Relaxed structures: Ti2W5C3N4

The amount of O in Ti2W5C3N4 was varied, by putting it in place of one N atom (site 3 of 4) in cells of 42 and 14 atoms. In each cell the atoms and the lattice relaxed.

O substituting for N (site 3 of 4) in Ti2W5C3N4 (P3m1), 8.33% O, relaxed in r2SCAN:
{"group": "P31m", "cell": {"a": 5.011, "c": 19.779}, "sites": [["C", "1a", 0, 0, 0.2835], ["C", "1a", 0, 0, 0.4275], ["C", "1a", 0, 0, 0.86], ["C", "2b", "1/3", "2/3", 0.2834], ["C", "2b", "1/3", "2/3", 0.4269], ["C", "2b", "1/3", "2/3", 0.8601], ["N", "1a", 0, 0, 0.0018], ["N", "1a", 0, 0, 0.1412], ["N", "1a", 0, 0, 0.7094], ["N", "2b", "1/3", "2/3", 0.0018], ["N", "2b", "1/3", "2/3", 0.1412], ["N", "2b", "1/3", "2/3", 0.5761], ["N", "2b", "1/3", "2/3", 0.7108], ["O", "1a", 0, 0, 0.574], ["Ti", "3c", 0, 0.6635, 0.4984], ["Ti", "3c", 0, 0.667, 0.7864], ["W", "3c", 0, 0.6608, 0.6437], ["W", "3c", 0, 0.6667, 0.3586], ["W", "3c", 0, 0.6667, 0.2151], ["W", "3c", 0, 0.6667, 0.0714], ["W", "3c", 0, 0.6667, 0.927]]}

O substituting for N (site 3 of 4) in Ti2W5C3N4 (P3m1), 8.33% O, relaxed in PBEsol:
{"group": "P31m", "cell": {"a": 4.989, "c": 19.653}, "sites": [["C", "1a", 0, 0, 0.1409], ["C", "1a", 0, 0, 0.5717], ["C", "1a", 0, 0, 0.7159], ["C", "2b", "1/3", "2/3", 0.1408], ["C", "2b", "1/3", "2/3", 0.5723], ["C", "2b", "1/3", "2/3", 0.716], ["N", "1a", 0, 0, 0.2898], ["N", "1a", 0, 0, 0.8587], ["N", "1a", 0, 0, 0.9988], ["N", "2b", "1/3", "2/3", 0.2884], ["N", "2b", "1/3", "2/3", 0.4246], ["N", "2b", "1/3", "2/3", 0.8587], ["N", "2b", "1/3", "2/3", 0.9988], ["O", "1a", 0, 0, 0.4274], ["Ti", "3c", 0, 0.333, 0.2142], ["Ti", "3c", 0, 0.3361, 0.5006], ["W", "3c", 0, 0.3333, 0.9287], ["W", "3c", 0, 0.3333, 0.0732], ["W", "3c", 0, 0.3333, 0.785], ["W", "3c", 0, 0.3333, 0.6411], ["W", "3c", 0, 0.3395, 0.3562]]}

O substituting for N (site 3 of 4) in Ti2W5C3N4 (P3m1), 8.33% O, relaxed in r2SCAN+SOC:
{"group": "P31m", "cell": {"a": 5.01, "c": 19.776}, "sites": [["C", "1a", 0, 0, 0.2836], ["C", "1a", 0, 0, 0.4275], ["C", "1a", 0, 0, 0.86], ["C", "2b", "1/3", "2/3", 0.2835], ["C", "2b", "1/3", "2/3", 0.4269], ["C", "2b", "1/3", "2/3", 0.86], ["N", "1a", 0, 0, 0.0017], ["N", "1a", 0, 0, 0.1414], ["N", "1a", 0, 0, 0.7094], ["N", "2b", "1/3", "2/3", 0.0017], ["N", "2b", "1/3", "2/3", 0.1414], ["N", "2b", "1/3", "2/3", 0.576], ["N", "2b", "1/3", "2/3", 0.7109], ["O", "1a", 0, 0, 0.5738], ["Ti", "3c", 0, 0.6635, 0.4985], ["Ti", "3c", 0, 0.667, 0.7863], ["W", "3c", 0, 0.6607, 0.6437], ["W", "3c", 0, 0.6667, 0.3586], ["W", "3c", 0, 0.6667, 0.2152], ["W", "3c", 0, 0.6667, 0.0714], ["W", "3c", 0, 0.6667, 0.927]]}

O substituting for N (site 3 of 4) in Ti2W5C3N4 (P3m1), 8.33% O, relaxed in HSE06:
{"group": "P31m", "cell": {"a": 4.987, "c": 19.705}, "sites": [["C", "1a", 0, 0, 0.1398], ["C", "1a", 0, 0, 0.5727], ["C", "1a", 0, 0, 0.7168], ["C", "2b", "1/3", "2/3", 0.1398], ["C", "2b", "1/3", "2/3", 0.5733], ["C", "2b", "1/3", "2/3", 0.7168], ["N", "1a", 0, 0, 0.2906], ["N", "1a", 0, 0, 0.8588], ["N", "1a", 0, 0, 0.9981], ["N", "2b", "1/3", "2/3", 0.2896], ["N", "2b", "1/3", "2/3", 0.4236], ["N", "2b", "1/3", "2/3", 0.8588], ["N", "2b", "1/3", "2/3", 0.9981], ["O", "1a", 0, 0, 0.4249], ["Ti", "3c", 0, 0.333, 0.2134], ["Ti", "3c", 0, 0.337, 0.5018], ["W", "3c", 0, 0.3333, 0.9285], ["W", "3c", 0, 0.3333, 0.0728], ["W", "3c", 0, 0.3333, 0.7851], ["W", "3c", 0, 0.3333, 0.6416], ["W", "3c", 0, 0.3384, 0.3563]]}

O substituting for N (site 3 of 4) in Ti2W5C3N4 (P3m1), 25% O, relaxed in r2SCAN:
14
Lattice="2.893 0 0 -1.4465 2.5054 0 0 0 19.8346" pbc="T T T"
W 0 0 1.436
C 1.446 0.835 2.759
Ti 0 0 4.221
N 1.446 0.835 5.702
W 0 0 7.014
O 1.446 0.835 8.491
Ti 0 0 9.971
C 1.446 0.835 11.381
W 0 0 12.74
C 1.446 0.835 14.224
W 0 0 15.576
N 1.446 0.835 17.037
W 0 0 18.416
N 1.446 0.835 19.791

O substituting for N (site 3 of 4) in Ti2W5C3N4 (P3m1), 25% O, relaxed in PBEsol:
14
Lattice="2.8792 0 0 -1.4396 2.4934 0 0 0 19.721" pbc="T T T"
W 0 0 1.431
C 1.44 0.831 2.759
Ti 0 0 4.207
N 1.44 0.831 5.662
W 0 0 6.972
O 1.44 0.831 8.463
Ti 0 0 9.896
C 1.44 0.831 11.301
W 0 0 12.66
C 1.44 0.831 14.129
W 0 0 15.488
N 1.44 0.831 16.935
W 0 0 18.313
N 1.44 0.831 19.691

O substituting for N (site 3 of 4) in Ti2W5C3N4 (P3m1), 25% O, relaxed in r2SCAN+SOC:
14
Lattice="2.8916 0 0 -1.4458 2.5042 0 0 0 19.841" pbc="T T T"
W 0 0 1.438
C 1.446 0.835 2.762
Ti 0 0 4.223
N 1.446 0.835 5.703
W 0 0 7.016
O 1.446 0.835 8.495
Ti 0 0 9.976
C 1.446 0.835 11.384
W 0 0 12.744
C 1.446 0.835 14.225
W 0 0 15.579
N 1.446 0.835 17.038
W 0 0 18.422
N 1.446 0.835 19.802

O substituting for N (site 3 of 4) in Ti2W5C3N4 (P3m1), 25% O, relaxed in HSE06:
14
Lattice="2.8784 0 0 -1.4392 2.4928 0 0 0 19.7586" pbc="T T T"
W 0 0 1.431
C 1.439 0.831 2.75
Ti 0 0 4.207
N 1.439 0.831 5.679
W 0 0 6.988
O 1.439 0.831 8.438
Ti 0 0 9.938
C 1.439 0.831 11.338
W 0 0 12.691
C 1.439 0.831 14.171
W 0 0 15.519
N 1.439 0.831 16.971
W 0 0 18.348
N 1.439 0.831 19.72
